Relaxed structures: ScSbO4

One point defect at a time was put into ScSbO4: O vacancy (next to 2 Sb and 1 Sc); Sc vacancy; Sb vacancy. The perfect cell has 24 atoms. Its lattice was held, and the atoms relaxed.

ScSbO4 (C2/c), relaxed in r2SCAN:
{"group": "C2/c", "cell": {"a": 6.745, "b": 10.663, "c": 4.924, "beta": 130.5}, "sites": [["O", "8f", 0.1734, 0.2884, 0.6697], ["O", "8f", 0.2387, 0.4642, 0.2571], ["Sb", "4e", 0, 0.4057, 0.75], ["Sc", "4e", 0, 0.1475, 0.25]]}

ScSbO4 (C2/c), relaxed in PBEsol:
{"group": "C2/c", "cell": {"a": 6.733, "b": 10.604, "c": 4.929, "beta": 130.52}, "sites": [["O", "8f", 0.1754, 0.2861, 0.6698], ["O", "8f", 0.242, 0.4655, 0.2574], ["Sb", "4e", 0, 0.4042, 0.75], ["Sc", "4e", 0, 0.1457, 0.25]]}

A neutral O vacancy (next to 2 Sb and 1 Sc) in ScSbO4 (C2/c), 24-atom cell, relaxed in r2SCAN:
23
Lattice="-0.1756 -5.3316 -3.7439 -0.1756 5.3316 -3.7439 6.7447 0 -0.0016" pbc="T T T"
Sb 2.12 1.064 -6.651
O 0.514 -0.337 -6.508
O 5.479 3.08 -5.073
O 2.063 -2.271 -4.982
O 2.501 0.27 -4.9
Sb 0.596 -1.072 -4.716
O 5.61 0.328 -4.682
Sc 0.644 3.881 -4.711
Sc 3.974 -1.555 -4.476
O 2.511 3.017 -4.407
Sb 4.06 4.228 -4.414
O 5.899 -2.247 -4.342
O 3.867 -3.225 -3.178
O 0.42 2.277 -3.124
O 0.757 -0.31 -2.945
Sc 5.843 -3.756 -2.797
Sb 5.739 1.014 -2.778
Sc 2.353 1.535 -2.837
O 4.144 -0.386 -2.639
O 0.971 -2.995 -2.52
O 4.318 2.308 -2.509
O 2.252 0.41 -0.961
O 6.08 0.442 -0.942

A neutral O vacancy (next to 2 Sb and 1 Sc) in ScSbO4 (C2/c), 24-atom cell, relaxed in PBEsol:
23
Lattice="-0.17 -5.3019 -3.7464 -0.17 5.3019 -3.7464 6.7326 0 -0.0111" pbc="T T T"
Sb 2.128 1.071 -6.66
O 0.502 -0.32 -6.518
O 5.486 3.05 -5.088
O 2.082 -2.285 -4.983
O 2.509 0.251 -4.906
Sb 0.608 -1.076 -4.72
O 5.591 0.315 -4.7
Sc 0.647 3.862 -4.711
Sc 3.981 -1.537 -4.485
O 5.888 -2.255 -4.354
O 2.5 2.975 -4.414
Sb 4.056 4.202 -4.417
O 3.883 -3.195 -3.185
O 0.432 2.29 -3.117
O 0.77 -0.29 -2.942
Sc 5.843 -3.746 -2.801
Sb 5.731 1.018 -2.787
Sc 2.356 1.52 -2.844
O 4.123 -0.371 -2.659
O 0.967 -2.949 -2.533
O 4.306 2.328 -2.524
O 2.25 0.387 -0.967
O 6.069 0.424 -0.943

A neutral Sc vacancy in ScSbO4 (C2/c), 24-atom cell, spin-polarized, relaxed in r2SCAN:
23
Lattice="-0.1756 -5.3316 -3.7439 -0.1756 5.3316 -3.7439 6.7447 0 -0.0016" pbc="T T T"
O 0.531 -0.37 -6.605
Sb 2.222 1.007 -6.552
O 3.912 -0.37 -6.499
O 1.991 -2.236 -4.871
O 5.509 3.059 -4.886
Sc 0.748 3.85 -4.761
Sb 0.554 -0.988 -4.734
O 2.204 0.279 -4.732
O 5.728 0.4 -4.715
Sc 3.871 -1.481 -4.6
O 5.855 -2.272 -4.476
O 2.628 3.096 -4.49
O 0.295 2.359 -3.272
O 3.84 -3.083 -3.078
Sc 5.77 -3.832 -2.809
O 0.493 -0.439 -2.831
O 4.302 -0.439 -2.786
Sb 5.77 0.939 -2.809
O 0.955 -3.083 -2.539
O 4.5 2.359 -2.345
Sb 4.241 -0.988 -0.883
O 2.591 0.279 -0.886
O 5.812 0.4 -0.903

A neutral Sc vacancy in ScSbO4 (C2/c), 24-atom cell, spin-polarized, relaxed in PBEsol:
23
Lattice="-0.17 -5.3019 -3.7464 -0.17 5.3019 -3.7464 6.7326 0 -0.0111" pbc="T T T"
O 0.542 -0.363 -6.601
Sb 2.227 1.024 -6.56
O 3.912 -0.363 -6.519
O 5.454 3.025 -4.984
O 2.065 -2.257 -4.833
Sc 3.947 -1.494 -4.666
Sb 0.614 -1.003 -4.709
O 2.237 0.286 -4.727
O 5.756 0.385 -4.731
Sc 0.677 3.808 -4.708
O 2.559 3.045 -4.542
O 5.903 -2.277 -4.402
O 3.861 -3.058 -3.12
O 0.297 2.417 -3.069
Sc 5.764 -3.839 -2.82
O 0.522 -0.43 -2.8
O 4.273 -0.43 -2.828
Sb 5.764 0.952 -2.82
O 4.498 2.417 -2.559
O 0.933 -3.058 -2.508
Sb 4.18 -1.003 -0.919
O 2.557 0.286 -0.901
O 5.771 0.385 -0.908

A neutral Sb vacancy in ScSbO4 (C2/c), 24-atom cell, spin-polarized, relaxed in r2SCAN:
23
Lattice="-0.1756 -5.3316 -3.7439 -0.1756 5.3316 -3.7439 6.7447 0 -0.0016" pbc="T T T"
O 4.087 -0.366 -6.567
Sc 5.594 1.219 -6.553
O 0.357 -0.366 -6.538
O 2.044 -2.277 -5.009
O 5.22 2.912 -5.04
Sc 3.872 -1.296 -4.782
Sb 0.693 -0.936 -4.725
O 5.72 0.305 -4.634
Sc 0.747 4.035 -4.579
O 2.305 0.23 -4.518
O 2.576 3.055 -4.352
O 6.144 -2.419 -4.323
O 4.173 -2.886 -3.376
O 0.448 2.27 -3.188
O 0.6 -0.374 -2.801
O 4.195 -0.374 -2.816
Sb 5.77 1.049 -2.809
Sc 2.398 1.544 -2.809
O 4.347 2.27 -2.429
O 0.622 -2.886 -2.241
O 2.49 0.23 -1.099
O 5.82 0.305 -0.984
Sb 4.102 -0.936 -0.892

A neutral Sb vacancy in ScSbO4 (C2/c), 24-atom cell, spin-polarized, relaxed in PBEsol:
23
Lattice="-0.17 -5.3019 -3.7464 -0.17 5.3019 -3.7464 6.7326 0 -0.0111" pbc="T T T"
O 0.371 -0.346 -6.557
O 4.083 -0.346 -6.564
Sc 5.593 1.225 -6.566
O 2.065 -2.287 -5.023
O 5.192 2.865 -5.037
Sc 3.877 -1.286 -4.774
Sb 0.713 -0.933 -4.741
O 5.7 0.279 -4.653
Sc 0.747 4.015 -4.6
O 2.33 0.222 -4.527
O 2.56 3.015 -4.351
O 6.165 -2.437 -4.349
O 4.216 -2.851 -3.411
O 0.454 2.284 -3.19
O 0.623 -0.346 -2.808
O 4.172 -0.346 -2.82
Sb 5.764 1.045 -2.82
Sc 2.397 1.513 -2.814
O 4.34 2.284 -2.437
O 0.578 -2.851 -2.217
O 2.465 0.222 -1.101
O 5.827 0.279 -0.986
Sb 4.082 -0.933 -0.887
